V9Re4As (P63/mmc)

The starting structure is that of Hf9Re4P (P63/mmc), with Hf replaced by V, and P replaced by As.

VASP relaxed the atoms and the lattice in PBE, with PBE PAW potentials (V_pv, As, Re), a 520 eV cutoff, Gaussian smearing of 0.1 eV and 4×4×3 k-points along the computed cell's own vectors. The spins are collinear and spin–orbit coupling is left out, so no moment has an orbital part. An atom's moment is the part within a sphere round it, so the atoms' moments needn't add up to the cell's.

Computing times, on virtual CPUs of a shared Intel Xeon server
Method | k-points | Work | Runs | Total CPU time
PBE (VASP) | 4×4×3 | 1 cell of 28 atoms, relaxed | 4 | 3.1 h
A total includes any relaxation, mostly from another method's geometry, and further runs for band edges, spin states, other properties or references, whose cells and meshes can differ.

A machine-learned potential finds that the relaxed structure, once disturbed, distorts and gains about 23 meV per atom or more. The PBE formation energy is against the pure elements, each relaxed by the same method, and has no fitted corrections. In a test on known compounds, such values lay typically 0.05 eV per atom from measured enthalpies, and over 0.18 in one case of ten. It doesn't show whether the crystal is stable against other compounds.

Net spin moment of the 28-atom cell: PBE gives 0.00 μB
Formation energy: PBE gives 0.011 eV/atom
Volume: PBE gives 14.89 Å³ per atom

In PBE the state given has no atom with a moment of 0.1 μB or more, and no gap or one of under 0.1 eV. Its spins started with sizes of 2.5 μB on V. The crystal was relaxed from a start with parallel spins. No antiparallel start was tried, and one might keep its moments. The relaxation kept the symmetry of the atoms and their starting spins. Any distortions of under 0.02 Å were then averaged out.

The crystal is hexagonal (P63/mmc). Its 28-atom cell in extended XYZ format, in Å:
28
Lattice="7.6224 0 0 -3.8112 6.6012 0 0 0 8.2836" pbc="T T T"
V 3.811 3.882 7.983
V 2.355 1.359 7.983
V 5.268 1.359 7.983
V 0 2.719 0.3
V 1.457 5.242 0.3
V -1.457 5.242 0.3
V 0 2.719 3.842
V 1.457 5.242 3.842
V -1.457 5.242 3.842
V 3.811 3.882 4.442
V 2.355 1.359 4.442
V 5.268 1.359 4.442
V 0 6.209 6.213
V -1.566 3.496 6.213
V 1.566 3.496 6.213
V 3.811 0.392 2.071
V 5.378 3.105 2.071
V 2.245 3.105 2.071
As 3.811 2.2 6.213
As 0 4.401 2.071
Re 0 1.594 6.213
Re 2.431 5.804 6.213
Re -2.431 5.804 6.213
Re 3.811 5.008 2.071
Re 1.38 0.797 2.071
Re 6.242 0.797 2.071
Re 0 0 0
Re 0 0 4.142

Spin moments in μB, in the same order of atoms:
PBE: 0.00 0.00 0.00 0.00 0.00 0.00 0.00 0.00 0.00 0.00 0.00 0.00 0.00 0.00 0.00 0.00 0.00 0.00 0.00 0.00 0.00 0.00 0.00 0.00 0.00 0.00 0.00 0.00